Relaxed structures: V4C3

One point defect at a time was put into V4C3: V vacancy (4-fold site); C interstitial; H interstitial. The perfect cell has 28 atoms. Its lattice was held, and the atoms relaxed.

A neutral V vacancy (4-fold site) in V4C3 (Cmmm), 28-atom cell, relaxed in r2SCAN:
{"group": "Fmm2", "cell": {"a": 5.822, "b": 16.474, "c": 11.516}, "sites": [["C", "8b", 0.25, 0.25, 0.4994], ["C", "8c", 0, 0.1224, 0.6237], ["C", "8c", 0, 0.1243, 0.8755], ["C", "8c", 0, 0.1245, 0.3736], ["C", "8c", 0, 0.1278, 0.1243], ["C", "8d", 0.2451, 0, 0.7509], ["V", "4a", 0, 0, 0.3701], ["V", "4a", 0, 0, 0.6363], ["V", "4a", 0, 0, 0.8751], ["V", "8c", 0, 0.2482, 0.6205], ["V", "8c", 0, 0.2498, 0.8786], ["V", "16e", 0.2465, 0.1192, 0.2485], ["V", "16e", 0.2477, 0.1299, 0.0007]]}

A neutral V vacancy (4-fold site) in V4C3 (Cmmm), 28-atom cell, relaxed in PBEsol:
{"group": "Fmm2", "cell": {"a": 5.784, "b": 16.386, "c": 11.435}, "sites": [["C", "8b", 0.25, 0.25, 0.4997], ["C", "8c", 0, 0.1228, 0.6239], ["C", "8c", 0, 0.1243, 0.8752], ["C", "8c", 0, 0.1245, 0.374], ["C", "8c", 0, 0.1265, 0.1243], ["C", "8d", 0.2474, 0, 0.7497], ["V", "4a", 0, 0, 0.3699], ["V", "4a", 0, 0, 0.6357], ["V", "4a", 0, 0, 0.8748], ["V", "8c", 0, 0.2483, 0.621], ["V", "8c", 0, 0.2499, 0.8786], ["V", "16e", 0.247, 0.1194, 0.2487], ["V", "16e", 0.2478, 0.1299, 0.0007]]}

A neutral C interstitial in V4C3 (Cmmm), 28-atom cell, relaxed in r2SCAN:
{"group": "Fmmm", "cell": {"a": 5.822, "b": 11.516, "c": 16.474}, "sites": [["C", "4a", 0, 0, 0], ["C", "8h", 0, 0.2483, 0], ["C", "8i", 0, 0, 0.2507], ["C", "32p", 0.2492, 0.1262, 0.3738], ["V", "8i", 0, 0, 0.1245], ["V", "8i", 0, 0, 0.3697], ["V", "16k", 0.25, 0.1189, 0.25], ["V", "16m", 0, 0.2483, 0.3795], ["V", "16o", 0.2412, 0.1266, 0]]}

A neutral C interstitial in V4C3 (Cmmm), 28-atom cell, relaxed in PBEsol:
{"group": "Fmmm", "cell": {"a": 5.784, "b": 11.435, "c": 16.386}, "sites": [["C", "4a", 0, 0, 0], ["C", "8h", 0, 0.2486, 0], ["C", "8i", 0, 0, 0.2504], ["C", "32p", 0.2494, 0.1261, 0.3739], ["V", "8i", 0, 0, 0.1246], ["V", "8i", 0, 0, 0.3697], ["V", "16k", 0.25, 0.1194, 0.25], ["V", "16m", 0, 0.2484, 0.3794], ["V", "16o", 0.242, 0.1267, 0]]}

A neutral H interstitial in V4C3 (Cmmm), 28-atom cell, relaxed in r2SCAN:
{"group": "Fmmm", "cell": {"a": 5.822, "b": 11.516, "c": 16.474}, "sites": [["C", "8h", 0, 0.2498, 0.5], ["C", "8i", 0, 0, 0.2501], ["C", "32p", 0.2498, 0.1255, 0.3746], ["H", "4a", 0, 0, 0], ["V", "8i", 0, 0, 0.1274], ["V", "8i", 0, 0, 0.3713], ["V", "16k", 0.25, 0.1201, 0.25], ["V", "16m", 0, 0.2496, 0.3792], ["V", "16o", 0.2485, 0.1282, 0]]}

A neutral H interstitial in V4C3 (Cmmm), 28-atom cell, relaxed in PBEsol:
{"group": "Fmmm", "cell": {"a": 5.784, "b": 11.435, "c": 16.386}, "sites": [["C", "8h", 0, 0.2497, 0.5], ["C", "8i", 0, 0, 0.25], ["C", "32p", 0.2498, 0.1254, 0.3747], ["H", "4a", 0, 0, 0], ["V", "8i", 0, 0, 0.1275], ["V", "8i", 0, 0, 0.3711], ["V", "16k", 0.25, 0.1206, 0.25], ["V", "16m", 0, 0.2497, 0.3791], ["V", "16o", 0.2485, 0.1282, 0]]}
